Crystal record: Mg3S2 (R32)

Mg3S2 was modelled from Ni3S2 (R32) by replacing Ni by Mg.

How was it computed?
The geometry is from PBEsol (our DFT code, 420 eV cutoff) under symmetry constraints. Values from the machine-learned potential SevenNet-l3i5 and PBE (VASP) follow a separate relaxation.

Computing times, on virtual CPUs of a shared Intel Xeon (Granite Rapids) server
Method | k-points | One run
PBEsol (our DFT code) | 8×8×8 | 31 s on 1 CPU
PBE (VASP) | 8×8×8 | not given
SevenNet-l3i5 | n/a | under 1 s on 1 CPU
One run is the wall time to compute the 5-atom cell from scratch, at fixed geometry with those k-points, plus any analysis of its bands, orbitals and charges, which differs between methods.

The cell's proportions changed by 28% as it relaxed. A machine-learned potential finds that this structure, once disturbed, distorts and gains at least 255 meV per atom. The density of states is a broadened average over interpolated bands, and can be 20% or more from the value at the Fermi level itself. The formation energy's elemental references include the S8 molecule.

Where are the atoms?
The crystal is trigonal (R32). Its primitive cell in fractional coordinates:
a, b, c = 4.765, 4.765, 4.765 Å; α, β, γ = 79.4°, 79.4°, 79.4°
S 0.3303 0.3303 0.3303
S 0.6697 0.6697 0.6697
Mg 0.1557 0.8443 0.5
Mg 0.5 0.1557 0.8443
Mg 0.8443 0.5 0.1557

What does the calculation predict?
Property | PBEsol | SevenNet-l3i5 | PBE
Formation energy (eV/atom) | −0.691 | −0.683 | −0.639
Volume per atom (Å³) | 20.65 | 21.81 | 21.19
Density of states at E_F (states/eV per atom) | 0.44 | n/a | 0.41
Highest phonon at Γ (cm⁻¹) | 282 | 250 | n/a

It has no band gap in PBEsol, and the states at the Fermi level are mainly Mg s and S p.

What is known of its stability?
At 0 K, PBEsol finds it unstable against strain.